Relaxed structures: Cs2Al2P2S

In Cs2Al2P2S, every P atom was replaced by N, As or Sb. Each began in the structure of Cs2Al2P2S, and the atoms and the lattice relaxed within its symmetry.

Cs2Al2P2S (C2/m), relaxed in TM (VASP):
{"group": "C2/m", "cell": {"a": 12.966, "b": 3.931, "c": 8.705, "beta": 121.45}, "sites": [["Al", "4i", 0.1917, 0, 0.0552], ["Cs", "4i", 0.0761, 0.5, 0.3583], ["P", "4i", 0.1989, 0, 0.7851], ["S", "2a", 0, 0, 0]]}

Cs2Al2P2S (C2/m), relaxed in LDA (CP2K):
{"group": "C2/m", "cell": {"a": 12.906, "b": 3.919, "c": 8.507, "beta": 120.95}, "sites": [["Al", "4i", 0.1918, 0, 0.0575], ["Cs", "4i", 0.0731, 0.5, 0.3556], ["P", "4i", 0.1997, 0, 0.7826], ["S", "2a", 0, 0, 0]]}

Cs2Al2N2S (C2/m), relaxed in PBEsol (our DFT code):
{"group": "C2/m", "cell": {"a": 12.541, "b": 3.425, "c": 8.609, "beta": 129.82}, "sites": [["Al", "4i", 0.2121, 0, 0.0702], ["Cs", "4i", 0.0748, 0.5, 0.3826], ["N", "4i", 0.2012, 0, 0.8339], ["S", "2a", 0, 0, 0]]}

Cs2Al2N2S (C2/m), relaxed in PBEsol+D3(BJ) (VASP):
{"group": "C2/m", "cell": {"a": 12.439, "b": 3.392, "c": 8.509, "beta": 130.8}, "sites": [["Al", "4i", 0.212, 0, 0.0703], ["Cs", "4i", 0.0804, 0.5, 0.3929], ["N", "4i", 0.1978, 0, 0.8287], ["S", "2a", 0, 0, 0]]}

Cs2Al2N2S (C2/m), relaxed in TM (VASP):
{"group": "C2/m", "cell": {"a": 12.525, "b": 3.434, "c": 8.626, "beta": 130.07}, "sites": [["Al", "4i", 0.2112, 0, 0.0679], ["Cs", "4i", 0.0783, 0.5, 0.3879], ["N", "4i", 0.2019, 0, 0.834], ["S", "2a", 0, 0, 0]]}

Cs2Al2N2S (C2/m), relaxed in LDA (CP2K):
{"group": "C2/m", "cell": {"a": 12.414, "b": 3.399, "c": 8.538, "beta": 129.86}, "sites": [["Al", "4i", 0.2127, 0, 0.071], ["Cs", "4i", 0.0762, 0.5, 0.3843], ["N", "4i", 0.2005, 0, 0.8339], ["S", "2a", 0, 0, 0]]}

Cs2Al2As2S (C2/m), relaxed in PBEsol (our DFT code):
{"group": "C2/m", "cell": {"a": 13.217, "b": 4.06, "c": 8.713, "beta": 120.63}, "sites": [["Al", "4i", 0.1889, 0, 0.0557], ["As", "4i", 0.1989, 0, 0.7757], ["Cs", "4i", 0.0698, 0.5, 0.3471], ["S", "2a", 0, 0, 0]]}

Cs2Al2As2S (C2/m), relaxed in PBEsol+D3(BJ) (VASP):
{"group": "C2/m", "cell": {"a": 13.026, "b": 4.0, "c": 8.582, "beta": 121.26}, "sites": [["Al", "4i", 0.1901, 0, 0.0571], ["As", "4i", 0.1942, 0, 0.769], ["Cs", "4i", 0.0742, 0.5, 0.3535], ["S", "2a", 0, 0, 0]]}

Cs2Al2As2S (C2/m), relaxed in TM (VASP):
{"group": "C2/m", "cell": {"a": 13.153, "b": 4.038, "c": 8.8, "beta": 120.85}, "sites": [["Al", "4i", 0.1888, 0, 0.054], ["As", "4i", 0.1981, 0, 0.7773], ["Cs", "4i", 0.0727, 0.5, 0.351], ["S", "2a", 0, 0, 0]]}

Cs2Al2As2S (C2/m), relaxed in LDA (CP2K):
{"group": "C2/m", "cell": {"a": 13.06, "b": 4.021, "c": 8.574, "beta": 120.47}, "sites": [["Al", "4i", 0.1892, 0, 0.0569], ["As", "4i", 0.1979, 0, 0.7734], ["Cs", "4i", 0.0705, 0.5, 0.3504], ["S", "2a", 0, 0, 0]]}

Cs2Al2Sb2S (C2/m), relaxed in PBEsol (our DFT code):
{"group": "C2/m", "cell": {"a": 13.742, "b": 4.344, "c": 8.979, "beta": 120.45}, "sites": [["Al", "4i", 0.1824, 0, 0.0544], ["Cs", "4i", 0.0618, 0.5, 0.3291], ["S", "2a", 0, 0, 0], ["Sb", "4i", 0.1986, 0, 0.7642]]}

Cs2Al2Sb2S (C2/m), relaxed in PBEsol+D3(BJ) (VASP):
{"group": "C2/m", "cell": {"a": 13.534, "b": 4.279, "c": 8.796, "beta": 120.91}, "sites": [["Al", "4i", 0.1837, 0, 0.0556], ["Cs", "4i", 0.0647, 0.5, 0.3344], ["S", "2a", 0, 0, 0], ["Sb", "4i", 0.1942, 0, 0.7558]]}

Cs2Al2Sb2S (C2/m), relaxed in TM (VASP):
{"group": "C2/m", "cell": {"a": 13.712, "b": 4.323, "c": 9.029, "beta": 120.21}, "sites": [["Al", "4i", 0.1816, 0, 0.0524], ["Cs", "4i", 0.0617, 0.5, 0.3317], ["S", "2a", 0, 0, 0], ["Sb", "4i", 0.1996, 0, 0.766]]}

Cs2Al2Sb2S (C2/m), relaxed in LDA (CP2K):
{"group": "C2/m", "cell": {"a": 13.623, "b": 4.303, "c": 8.846, "beta": 120.38}, "sites": [["Al", "4i", 0.1824, 0, 0.0554], ["Cs", "4i", 0.0623, 0.5, 0.3316], ["S", "2a", 0, 0, 0], ["Sb", "4i", 0.1984, 0, 0.7633]]}

Cs2Al2As2S (C2/m), held on the lattice of Cs2Al2P2S, relaxed in r2SCAN (our DFT code):
{"group": "C2/m", "cell": {"a": 13.099, "b": 3.976, "c": 8.762, "beta": 120.85}, "sites": [["Al", "4i", 0.1888, 0, 0.0554], ["As", "4i", 0.1967, 0, 0.7766], ["Cs", "4i", 0.0759, 0.5, 0.356], ["S", "2a", 0, 0, 0]]}

Cs2Al2As2S (C2/m), held on the lattice of Cs2Al2P2S, relaxed in PBEsol (our DFT code):
{"group": "C2/m", "cell": {"a": 13.038, "b": 3.952, "c": 8.616, "beta": 121.15}, "sites": [["Al", "4i", 0.19, 0, 0.0566], ["As", "4i", 0.1936, 0, 0.7692], ["Cs", "4i", 0.0747, 0.5, 0.3534], ["S", "2a", 0, 0, 0]]}

Cs2Al2As2S (C2/m), held on the lattice of Cs2Al2P2S, relaxed in PBEsol+D3(BJ) (VASP):
{"group": "C2/m", "cell": {"a": 12.853, "b": 3.893, "c": 8.5, "beta": 121.79}, "sites": [["Al", "4i", 0.1912, 0, 0.0579], ["As", "4i", 0.1887, 0, 0.7631], ["Cs", "4i", 0.0787, 0.5, 0.3579], ["S", "2a", 0, 0, 0]]}

Cs2Al2As2S (C2/m), held on the lattice of Cs2Al2P2S, relaxed in TM (VASP):
{"group": "C2/m", "cell": {"a": 12.966, "b": 3.931, "c": 8.704, "beta": 121.45}, "sites": [["Al", "4i", 0.1901, 0, 0.0549], ["As", "4i", 0.1925, 0, 0.7709], ["Cs", "4i", 0.0781, 0.5, 0.357], ["S", "2a", 0, 0, 0]]}

Cs2Al2As2S (C2/m), held on the lattice of Cs2Al2P2S, relaxed in LDA (CP2K):
{"group": "C2/m", "cell": {"a": 12.906, "b": 3.919, "c": 8.507, "beta": 120.94}, "sites": [["Al", "4i", 0.1902, 0, 0.0574], ["As", "4i", 0.1934, 0, 0.7682], ["Cs", "4i", 0.0746, 0.5, 0.3553], ["S", "2a", 0, 0, 0]]}
